Relaxed structures: SrIr2GaSn

In SrIr2GaSn, one Sn atom in 6 was replaced by Sb, Pb or Bi. All runs used one cell of 30 atoms, in which the atoms and the lattice relaxed.

SrIr2GaSn (Cmme), relaxed in r2SCAN:
{"group": "Cmme", "cell": {"a": 6.25, "b": 6.252, "c": 10.577}, "sites": [["Ga", "4b", 0.25, 0, 0.5], ["Ir", "4a", 0.25, 0, 0], ["Ir", "4g", 0, 0.25, 0.6141], ["Sn", "4g", 0, 0.25, 0.8647], ["Sr", "4g", 0, 0.25, 0.256]]}

SrIr2GaSn (Cmme), relaxed in PBEsol:
{"group": "Cmme", "cell": {"a": 6.188, "b": 6.189, "c": 10.603}, "sites": [["Ga", "4b", 0.25, 0, 0.5], ["Ir", "4a", 0.25, 0, 0], ["Ir", "4g", 0, 0.25, 0.6155], ["Sn", "4g", 0, 0.25, 0.8637], ["Sr", "4g", 0, 0.25, 0.2565]]}

SrIr2GaSn (Cmme), relaxed in HSE06:
{"group": "Cmme", "cell": {"a": 6.245, "b": 6.255, "c": 10.541}, "sites": [["Ga", "4b", 0.25, 0, 0.5], ["Ir", "4a", 0.25, 0, 0], ["Ir", "4g", 0, 0.25, 0.6147], ["Sn", "4g", 0, 0.25, 0.8654], ["Sr", "4g", 0, 0.25, 0.2545]]}

Sb substituting for Sn in SrIr2GaSn (Cmme), 1 in 6, relaxed in r2SCAN:
{"group": "Cmm2", "cell": {"a": 6.214, "b": 18.659, "c": 10.668}, "sites": [["Ga", "4c", 0.25, 0.25, 0.5004], ["Ga", "8f", 0.2475, 0.0828, 0.5002], ["Ir", "2a", 0, 0, 0.6202], ["Ir", "2b", 0, 0.5, 0.3849], ["Ir", "4c", 0.25, 0.25, 0.9995], ["Ir", "4e", 0, 0.167, 0.3846], ["Ir", "4e", 0, 0.334, 0.6145], ["Ir", "8f", 0.2493, 0.083, 0.9986], ["Sb", "2a", 0, 0, 0.8665], ["Sn", "2b", 0, 0.5, 0.1361], ["Sn", "4e", 0, 0.1668, 0.1356], ["Sn", "4e", 0, 0.333, 0.8635], ["Sr", "2a", 0, 0, 0.258], ["Sr", "2b", 0, 0.5, 0.7421], ["Sr", "4e", 0, 0.1669, 0.7427], ["Sr", "4e", 0, 0.3337, 0.2577]]}

Sb substituting for Sn in SrIr2GaSn (Cmme), 1 in 6, relaxed in PBEsol:
{"group": "Cmm2", "cell": {"a": 6.157, "b": 18.488, "c": 10.68}, "sites": [["Ga", "4c", 0.25, 0.25, 0.5003], ["Ga", "8f", 0.2472, 0.0825, 0.5003], ["Ir", "2a", 0, 0, 0.6221], ["Ir", "2b", 0, 0.5, 0.3837], ["Ir", "4c", 0.25, 0.25, 0.9994], ["Ir", "4e", 0, 0.1669, 0.3836], ["Ir", "4e", 0, 0.3341, 0.6151], ["Ir", "8f", 0.2499, 0.4166, 0.9986], ["Sb", "2a", 0, 0, 0.8669], ["Sn", "2b", 0, 0.5, 0.1367], ["Sn", "4e", 0, 0.1669, 0.1366], ["Sn", "4e", 0, 0.3328, 0.8619], ["Sr", "2a", 0, 0, 0.2577], ["Sr", "2b", 0, 0.5, 0.7422], ["Sr", "4e", 0, 0.1667, 0.7423], ["Sr", "4e", 0, 0.3338, 0.2583]]}

Sb substituting for Sn in SrIr2GaSn (Cmme), 1 in 6, relaxed in HSE06:
{"group": "Cmm2", "cell": {"a": 6.207, "b": 18.637, "c": 10.648}, "sites": [["Ga", "4c", 0.25, 0.25, 0.5007], ["Ga", "8f", 0.247, 0.0829, 0.5002], ["Ir", "2a", 0, 0, 0.6213], ["Ir", "2b", 0, 0.5, 0.3846], ["Ir", "4c", 0.25, 0.25, 0.9994], ["Ir", "4e", 0, 0.1673, 0.3835], ["Ir", "4e", 0, 0.3341, 0.6154], ["Ir", "8f", 0.249, 0.0827, 0.9984], ["Sb", "2a", 0, 0, 0.8668], ["Sn", "2b", 0, 0.5, 0.1358], ["Sn", "4e", 0, 0.1667, 0.1346], ["Sn", "4e", 0, 0.3332, 0.8643], ["Sr", "2a", 0, 0, 0.257], ["Sr", "2b", 0, 0.5, 0.7431], ["Sr", "4e", 0, 0.167, 0.7444], ["Sr", "4e", 0, 0.3337, 0.2563]]}

Sb substituting for Sn in SrIr2GaSn (Cmme), 1 in 6, relaxed in HSE12:
{"group": "Cmm2", "cell": {"a": 6.204, "b": 18.63, "c": 10.611}, "sites": [["Ga", "4c", 0.25, 0.25, 0.501], ["Ga", "8f", 0.2464, 0.083, 0.5001], ["Ir", "2a", 0, 0, 0.6211], ["Ir", "2b", 0, 0.5, 0.3852], ["Ir", "4c", 0.25, 0.25, 0.9993], ["Ir", "4e", 0, 0.1675, 0.3836], ["Ir", "4e", 0, 0.3342, 0.6151], ["Ir", "8f", 0.249, 0.0825, 0.9984], ["Sb", "2a", 0, 0, 0.8668], ["Sn", "2b", 0, 0.5, 0.1361], ["Sn", "4e", 0, 0.1666, 0.1342], ["Sn", "4e", 0, 0.3333, 0.8645], ["Sr", "2a", 0, 0, 0.2566], ["Sr", "2b", 0, 0.5, 0.7432], ["Sr", "4e", 0, 0.1671, 0.745], ["Sr", "4e", 0, 0.3338, 0.2559]]}

Pb substituting for Sn in SrIr2GaSn (Cmme), 1 in 6, relaxed in r2SCAN:
{"group": "Cmm2", "cell": {"a": 6.266, "b": 18.781, "c": 10.599}, "sites": [["Ga", "4c", 0.25, 0.25, 0.5003], ["Ga", "8f", 0.2489, 0.4153, 0.4984], ["Ir", "2a", 0, 0, 0.6048], ["Ir", "2b", 0, 0.5, 0.3876], ["Ir", "4c", 0.25, 0.25, 0.0002], ["Ir", "4e", 0, 0.1676, 0.3855], ["Ir", "4e", 0, 0.3329, 0.6147], ["Ir", "8f", 0.2451, 0.4157, 0.0033], ["Pb", "2a", 0, 0, 0.8615], ["Sn", "2b", 0, 0.5, 0.1384], ["Sn", "4e", 0, 0.1666, 0.1353], ["Sn", "4e", 0, 0.3331, 0.8649], ["Sr", "2a", 0, 0, 0.2575], ["Sr", "2b", 0, 0.5, 0.7423], ["Sr", "4e", 0, 0.167, 0.7443], ["Sr", "4e", 0, 0.3328, 0.2552]]}

Pb substituting for Sn in SrIr2GaSn (Cmme), 1 in 6, relaxed in PBEsol:
{"group": "Cmm2", "cell": {"a": 6.201, "b": 18.593, "c": 10.629}, "sites": [["Ga", "4c", 0.25, 0.25, 0.5004], ["Ga", "8f", 0.2491, 0.4151, 0.4984], ["Ir", "2a", 0, 0, 0.6065], ["Ir", "2b", 0, 0.5, 0.3868], ["Ir", "4c", 0.25, 0.25, 0.0001], ["Ir", "4e", 0, 0.1678, 0.3837], ["Ir", "4e", 0, 0.3329, 0.6163], ["Ir", "8f", 0.2453, 0.4161, 0.0033], ["Pb", "2a", 0, 0, 0.8603], ["Sn", "2b", 0, 0.5, 0.14], ["Sn", "4e", 0, 0.1665, 0.1359], ["Sn", "4e", 0, 0.3333, 0.8642], ["Sr", "2a", 0, 0, 0.2584], ["Sr", "2b", 0, 0.5, 0.7409], ["Sr", "4e", 0, 0.1673, 0.7439], ["Sr", "4e", 0, 0.3328, 0.2556]]}

Pb substituting for Sn in SrIr2GaSn (Cmme), 1 in 6, relaxed in HSE06:
{"group": "Cmm2", "cell": {"a": 6.27, "b": 18.77, "c": 10.556}, "sites": [["Ga", "4c", 0.25, 0.25, 0.5002], ["Ga", "8f", 0.2486, 0.4151, 0.4985], ["Ir", "2a", 0, 0, 0.6047], ["Ir", "2b", 0, 0.5, 0.3876], ["Ir", "4c", 0.25, 0.25, 0.0004], ["Ir", "4e", 0, 0.1676, 0.385], ["Ir", "4e", 0, 0.3328, 0.6155], ["Ir", "8f", 0.2459, 0.4161, 0.0031], ["Pb", "2a", 0, 0, 0.8612], ["Sn", "2b", 0, 0.5, 0.1379], ["Sn", "4e", 0, 0.1664, 0.1345], ["Sn", "4e", 0, 0.3333, 0.8662], ["Sr", "2a", 0, 0, 0.2563], ["Sr", "2b", 0, 0.5, 0.7436], ["Sr", "4e", 0, 0.1673, 0.746], ["Sr", "4e", 0, 0.3327, 0.2534]]}

Pb substituting for Sn in SrIr2GaSn (Cmme), 1 in 6, relaxed in HSE12:
{"group": "Cmm2", "cell": {"a": 6.272, "b": 18.765, "c": 10.512}, "sites": [["Ga", "4c", 0.25, 0.25, 0.5], ["Ga", "8f", 0.2481, 0.4151, 0.4986], ["Ir", "2a", 0, 0, 0.6036], ["Ir", "2b", 0, 0.5, 0.388], ["Ir", "4c", 0.25, 0.25, 0.0006], ["Ir", "4e", 0, 0.1675, 0.3856], ["Ir", "4e", 0, 0.3326, 0.6152], ["Ir", "8f", 0.2463, 0.4161, 0.0029], ["Pb", "2a", 0, 0, 0.8608], ["Sn", "2b", 0, 0.5, 0.1376], ["Sn", "4e", 0, 0.1664, 0.1345], ["Sn", "4e", 0, 0.3334, 0.8665], ["Sr", "2a", 0, 0, 0.2561], ["Sr", "2b", 0, 0.5, 0.7442], ["Sr", "4e", 0, 0.1673, 0.7465], ["Sr", "4e", 0, 0.3327, 0.2528]]}

Bi substituting for Sn in SrIr2GaSn (Cmme), 1 in 6, relaxed in r2SCAN:
{"group": "Cmm2", "cell": {"a": 6.229, "b": 18.705, "c": 10.702}, "sites": [["Bi", "2a", 0, 0, 0.8644], ["Ga", "4c", 0.25, 0.25, 0.5003], ["Ga", "8f", 0.2491, 0.0845, 0.4985], ["Ir", "2a", 0, 0, 0.6094], ["Ir", "2b", 0, 0.5, 0.387], ["Ir", "4c", 0.25, 0.25, 0.9995], ["Ir", "4e", 0, 0.168, 0.384], ["Ir", "4e", 0, 0.3333, 0.6152], ["Ir", "8f", 0.2444, 0.4156, 0.0029], ["Sn", "2b", 0, 0.5, 0.1398], ["Sn", "4e", 0, 0.1668, 0.1355], ["Sn", "4e", 0, 0.3329, 0.8637], ["Sr", "2a", 0, 0, 0.2595], ["Sr", "2b", 0, 0.5, 0.739], ["Sr", "4e", 0, 0.1676, 0.7425], ["Sr", "4e", 0, 0.3332, 0.2569]]}

Bi substituting for Sn in SrIr2GaSn (Cmme), 1 in 6, relaxed in PBEsol:
{"group": "Cmm2", "cell": {"a": 6.172, "b": 18.53, "c": 10.714}, "sites": [["Bi", "2a", 0, 0, 0.8647], ["Ga", "4c", 0.25, 0.25, 0.5003], ["Ga", "8f", 0.2487, 0.0842, 0.4985], ["Ir", "2a", 0, 0, 0.6118], ["Ir", "2b", 0, 0.5, 0.3858], ["Ir", "4c", 0.25, 0.25, 0.9994], ["Ir", "4e", 0, 0.1679, 0.3829], ["Ir", "4e", 0, 0.3335, 0.6159], ["Ir", "8f", 0.2439, 0.4153, 0.0029], ["Sn", "2b", 0, 0.5, 0.1405], ["Sn", "4e", 0, 0.167, 0.1365], ["Sn", "4e", 0, 0.3327, 0.8622], ["Sr", "2a", 0, 0, 0.2592], ["Sr", "2b", 0, 0.5, 0.7387], ["Sr", "4e", 0, 0.1676, 0.742], ["Sr", "4e", 0, 0.3333, 0.2575]]}

Bi substituting for Sn in SrIr2GaSn (Cmme), 1 in 6, relaxed in HSE06:
{"group": "Cmm2", "cell": {"a": 6.224, "b": 18.688, "c": 10.673}, "sites": [["Bi", "2a", 0, 0, 0.8638], ["Ga", "4c", 0.25, 0.25, 0.5006], ["Ga", "8f", 0.2485, 0.0847, 0.4985], ["Ir", "2a", 0, 0, 0.6102], ["Ir", "2b", 0, 0.5, 0.3871], ["Ir", "4c", 0.25, 0.25, 0.9995], ["Ir", "4e", 0, 0.1683, 0.3829], ["Ir", "4e", 0, 0.3334, 0.6162], ["Ir", "8f", 0.2455, 0.4163, 0.0025], ["Sn", "2b", 0, 0.5, 0.1398], ["Sn", "4e", 0, 0.1666, 0.1344], ["Sn", "4e", 0, 0.3333, 0.865], ["Sr", "2a", 0, 0, 0.2586], ["Sr", "2b", 0, 0.5, 0.7399], ["Sr", "4e", 0, 0.1679, 0.7446], ["Sr", "4e", 0, 0.3332, 0.2551]]}

Bi substituting for Sn in SrIr2GaSn (Cmme), 1 in 6, relaxed in HSE12:
{"group": "Cmm2", "cell": {"a": 6.224, "b": 18.684, "c": 10.627}, "sites": [["Bi", "2a", 0, 0, 0.8633], ["Ga", "4c", 0.25, 0.25, 0.5009], ["Ga", "8f", 0.2481, 0.085, 0.4984], ["Ir", "2a", 0, 0, 0.6093], ["Ir", "2b", 0, 0.5, 0.3883], ["Ir", "4c", 0.25, 0.25, 0.9994], ["Ir", "4e", 0, 0.1686, 0.3831], ["Ir", "4e", 0, 0.3334, 0.6159], ["Ir", "8f", 0.2457, 0.4166, 0.0024], ["Sn", "2b", 0, 0.5, 0.1402], ["Sn", "4e", 0, 0.1665, 0.134], ["Sn", "4e", 0, 0.3335, 0.8654], ["Sr", "2a", 0, 0, 0.2584], ["Sr", "2b", 0, 0.5, 0.7401], ["Sr", "4e", 0, 0.168, 0.7455], ["Sr", "4e", 0, 0.3332, 0.2543]]}
